Relaxed structures: HgZnTe2

Films of HgZnTe2 with (11-20) faces were cut to different thicknesses. Each has the bulk's composition, and bare surfaces. Indices refer to the conventional cell of the ordered crystal (R3m). On the cubic axes of the simpler crystal in which Zn and Hg aren't told apart, (11-20) is of the type {110}. The in-plane lattice was held at the bulk's, and all atoms relaxed.

The (11-20) surface of HgZnTe2 (R3m), 4.4 Å film, relaxed in LDA (VASP):
8
Lattice="7.647 0 0 -2.5352 7.1925 0 0 0 15.2015" pbc="T T F"
Te 1.572 4.417 6.146
Te 6.46 0.719 6.377
Zn 3.621 5.507 7.236
Hg 1.115 1.944 7.269
Hg -0.152 5.54 7.933
Zn 4.889 1.911 7.966
Te 5.193 4.315 8.824
Te 2.84 0.82 9.055

The (11-20) surface of HgZnTe2 (R3m), 6.6 Å film, relaxed in LDA (VASP):
12
Lattice="7.647 0 0 -2.5352 7.1925 0 0 0 17.403" pbc="T T F"
Te 1.424 4.575 6.218
Te 6.253 0.808 6.431
Hg 1.021 1.971 6.935
Zn 3.638 5.522 7.086
Te 2.798 0.828 8.701
Zn 5.277 1.649 8.701
Te 5.243 4.317 8.701
Hg 0.318 5.214 8.701
Zn 3.638 5.522 10.317
Hg 1.021 1.971 10.468
Te 6.253 0.808 10.971
Te 1.424 4.575 11.185

The (11-20) surface of HgZnTe2 (R3m), 8.8 Å film, relaxed in LDA (VASP):
16
Lattice="7.647 0 0 -2.5352 7.1925 0 0 0 19.6045" pbc="T T F"
Te 1.454 4.534 6.082
Te 6.273 0.832 6.465
Hg 1.03 2.013 7.07
Zn 3.558 5.549 7.131
Hg 0.117 5.306 8.375
Zn 5.215 1.713 8.652
Te 5.141 4.367 8.764
Te 2.75 0.86 8.86
Te 1.483 4.456 10.745
Te 6.408 0.77 10.84
Zn 3.947 5.309 10.953
Hg 1.385 1.71 11.229
Zn 4.826 1.953 12.474
Hg -0.238 5.609 12.535
Te 5.006 4.428 13.139
Te 2.721 0.938 13.522
